Relaxed structures: LaNiBi

Films of LaNiBi with (110) faces were cut to different thicknesses. Each has the bulk's composition, and bare surfaces. The in-plane lattice was held at the bulk's, and all atoms relaxed.

LaNiBi (F-43m), relaxed in BLYP (our DFT code):
{"group": "F-43m", "cell": {"a": 6.883}, "sites": [["Bi", "4b", 0, 0, 0.5], ["La", "4a", 0, 0, 0], ["Ni", "4c", 0.25, 0.25, 0.25]]}

LaNiBi (F-43m), relaxed in r2SCAN+rVV10 (our DFT code):
{"group": "F-43m", "cell": {"a": 6.672}, "sites": [["Bi", "4b", 0, 0, 0.5], ["La", "4a", 0, 0, 0], ["Ni", "4c", 0.25, 0.25, 0.25]]}

The (110) surface of LaNiBi (F-43m), 4.7 Å film, relaxed in r2SCAN (our DFT code) (doubtful: two programs disagree under PBEsol):
6
Lattice="6.7054 0 0 0 4.7415 0 0 0 15.3433" pbc="T T F"
Bi 6.622 2.371 6.422
La 3.301 2.371 6.557
Ni 5.164 0 6.941
Ni 1.811 2.371 8.402
La 6.654 0 8.786
Bi 3.269 0 8.921

The (110) surface of LaNiBi (F-43m), 4.7 Å film, relaxed in PBEsol (VASP) (doubtful: two programs disagree under PBEsol):
6
Lattice="6.6266 0 0 0 4.6857 0 0 0 15.3433" pbc="T T F"
Bi 6.551 2.343 6.447
La 3.278 2.343 6.548
Ni 5.081 0 6.91
Ni 1.767 2.343 8.433
La 6.591 0 8.795
Bi 3.238 0 8.897

The (110) surface of LaNiBi (F-43m), 4.7 Å film, relaxed in BLYP (our DFT code):
6
Lattice="6.8829 0 0 0 4.8669 0 0 0 15.3433" pbc="T T F"
Bi 6.819 2.433 6.352
La 3.417 2.433 6.575
Ni 5.251 0 6.892
Ni 1.81 2.433 8.451
La 6.858 0 8.768
Bi 3.377 0 8.991

The (110) surface of LaNiBi (F-43m), 4.7 Å film, relaxed in r2SCAN+rVV10 (our DFT code):
6
Lattice="6.6716 0 0 0 4.7175 0 0 0 15.3433" pbc="T T F"
Bi 6.59 2.359 6.428
La 3.284 2.359 6.548
Ni 5.138 0 6.937
Ni 1.802 2.359 8.406
La 6.619 0 8.795
Bi 3.254 0 8.916

The (110) surface of LaNiBi (F-43m), 7.0 Å film, relaxed in r2SCAN (our DFT code):
9
Lattice="6.7054 0 0 0 4.7415 0 0 0 17.6865" pbc="T T F"
Bi 6.642 2.371 6.353
La 3.345 2.371 6.503
Ni 5.058 0 6.8
Bi 3.288 0 8.843
La 6.661 0 8.843
Ni 1.87 2.371 8.843
Ni 5.058 0 10.887
La 3.345 2.371 11.183
Bi 6.642 2.371 11.334

The (110) surface of LaNiBi (F-43m), 7.0 Å film, relaxed in PBEsol (VASP):
9
Lattice="6.6266 0 0 0 4.6857 0 0 0 17.6865" pbc="T T F"
Bi 6.581 2.343 6.4
La 3.314 2.343 6.512
Ni 4.993 0 6.794
Bi 3.245 0 8.843
La 6.579 0 8.843
Ni 1.815 2.343 8.843
Ni 4.993 0 10.893
La 3.314 2.343 11.175
Bi 6.581 2.343 11.286

The (110) surface of LaNiBi (F-43m), 7.0 Å film, relaxed in BLYP (our DFT code):
9
Lattice="6.8829 0 0 0 4.8669 0 0 0 17.6865" pbc="T T F"
Bi 6.836 2.433 6.263
La 3.453 2.433 6.451
Ni 5.157 0 6.725
Bi 3.37 0 8.843
La 6.837 0 8.843
Ni 1.92 2.433 8.843
Ni 5.157 0 10.961
La 3.453 2.433 11.236
Bi 6.836 2.433 11.424

The (110) surface of LaNiBi (F-43m), 7.0 Å film, relaxed in r2SCAN+rVV10 (our DFT code):
9
Lattice="6.6716 0 0 0 4.7175 0 0 0 17.6865" pbc="T T F"
Bi 6.616 2.359 6.367
La 3.328 2.359 6.5
Ni 5.031 0 6.802
Bi 3.269 0 8.843
La 6.626 0 8.843
Ni 1.852 2.359 8.843
Ni 5.031 0 10.884
La 3.328 2.359 11.186
Bi 6.616 2.359 11.32

The (110) surface of LaNiBi (F-43m), 9.4 Å film, relaxed in r2SCAN (our DFT code):
12
Lattice="6.7054 0 0 0 4.7415 0 0 0 20.0298" pbc="T T F"
Bi 6.649 2.371 6.364
La 3.323 2.371 6.464
Ni 5.112 0 6.82
Ni 1.801 2.371 8.556
Bi 3.28 0 8.785
La 6.655 0 8.811
La 3.303 2.371 11.219
Bi 6.633 2.371 11.245
Ni 5.154 0 11.473
Ni 1.759 2.371 13.21
La 6.676 0 13.566
Bi 3.297 0 13.666

The (110) surface of LaNiBi (F-43m), 9.4 Å film, relaxed in PBEsol (VASP):
12
Lattice="6.6266 0 0 0 4.6857 0 0 0 20.0298" pbc="T T F"
Bi 6.579 2.343 6.42
La 3.291 2.343 6.513
Ni 5.03 0 6.824
Ni 1.75 2.343 8.659
Bi 3.263 0 8.827
La 6.593 0 8.826
La 3.28 2.343 11.204
Bi 6.576 2.343 11.203
Ni 5.063 0 11.37
Ni 1.717 2.343 13.206
La 6.604 0 13.517
Bi 3.266 0 13.61

The (110) surface of LaNiBi (F-43m), 9.4 Å film, relaxed in BLYP (our DFT code):
12
Lattice="6.8829 0 0 0 4.8669 0 0 0 20.0298" pbc="T T F"
Bi 6.834 2.433 6.236
La 3.423 2.433 6.4
Ni 5.223 0 6.713
Ni 1.836 2.433 8.511
Bi 3.373 0 8.767
La 6.843 0 8.756
La 3.401 2.433 11.274
Bi 6.815 2.433 11.263
Ni 5.277 0 11.518
Ni 1.781 2.433 13.317
La 6.865 0 13.63
Bi 3.393 0 13.794

The (110) surface of LaNiBi (F-43m), 9.4 Å film, relaxed in r2SCAN+rVV10 (our DFT code):
12
Lattice="6.6716 0 0 0 4.7175 0 0 0 20.0298" pbc="T T F"
Bi 6.619 2.359 6.382
La 3.306 2.359 6.475
Ni 5.08 0 6.825
Ni 1.784 2.359 8.597
Bi 3.271 0 8.801
La 6.626 0 8.818
La 3.29 2.359 11.212
Bi 6.607 2.359 11.229
Ni 5.12 0 11.433
Ni 1.744 2.359 13.204
Bi 3.283 0 13.648
La 6.642 0 13.555

The (110) surface of LaNiBi (F-43m), 11.7 Å film, relaxed in r2SCAN (our DFT code):
15
Lattice="6.7054 0 0 0 4.7415 0 0 0 22.373" pbc="T T F"
Bi 6.685 2.371 6.32
La 3.357 2.371 6.466
Ni 5.115 0 6.79
Ni 1.827 2.371 8.588
Bi 3.304 0 8.806
La 6.663 0 8.775
Ni 4.902 0 11.187
La 3.298 2.371 11.187
Bi 6.629 2.371 11.187
Bi 3.304 0 13.567
La 6.663 0 13.598
Ni 1.827 2.371 13.785
Ni 5.115 0 15.583
La 3.357 2.371 15.907
Bi 6.685 2.371 16.053

The (110) surface of LaNiBi (F-43m), 11.7 Å film, relaxed in PBEsol (VASP):
15
Lattice="6.6266 0 0 0 4.6857 0 0 0 22.373" pbc="T T F"
Bi 6.6 2.343 6.394
La 3.307 2.343 6.52
Ni 5.025 0 6.813
Ni 1.761 2.343 8.707
Bi 3.263 0 8.843
La 6.588 0 8.814
Ni 4.911 0 11.187
La 3.309 2.343 11.187
Bi 6.616 2.343 11.187
Bi 3.263 0 13.53
La 6.588 0 13.559
Ni 1.761 2.343 13.666
Ni 5.025 0 15.56
La 3.307 2.343 15.853
Bi 6.6 2.343 15.979

The (110) surface of LaNiBi (F-43m), 11.7 Å film, relaxed in BLYP (our DFT code):
15
Lattice="6.8829 0 0 0 4.8669 0 0 0 22.373" pbc="T T F"
Bi 6.88 2.433 6.163
La 3.464 2.433 6.349
Ni 5.226 0 6.646
Ni 1.872 2.433 8.489
Bi 3.393 0 8.743
La 6.841 0 8.707
Ni 5.01 0 11.187
La 3.384 2.433 11.187
Bi 6.803 2.433 11.187
Bi 3.393 0 13.63
La 6.841 0 13.666
Ni 1.872 2.433 13.884
Ni 5.226 0 15.727
La 3.464 2.433 16.024
Bi 6.88 2.433 16.21

The (110) surface of LaNiBi (F-43m), 11.7 Å film, relaxed in r2SCAN+rVV10 (our DFT code):
15
Lattice="6.6716 0 0 0 4.7175 0 0 0 22.373" pbc="T T F"
Bi 6.648 2.359 6.348
La 3.332 2.359 6.482
Ni 5.076 0 6.804
Ni 1.802 2.359 8.642
Bi 3.285 0 8.822
La 6.63 0 8.791
Ni 4.907 0 11.187
La 3.304 2.359 11.187
Bi 6.626 2.359 11.187
Bi 3.285 0 13.551
La 6.63 0 13.582
Ni 1.802 2.359 13.731
Ni 5.076 0 15.569
La 3.332 2.359 15.891
Bi 6.648 2.359 16.025
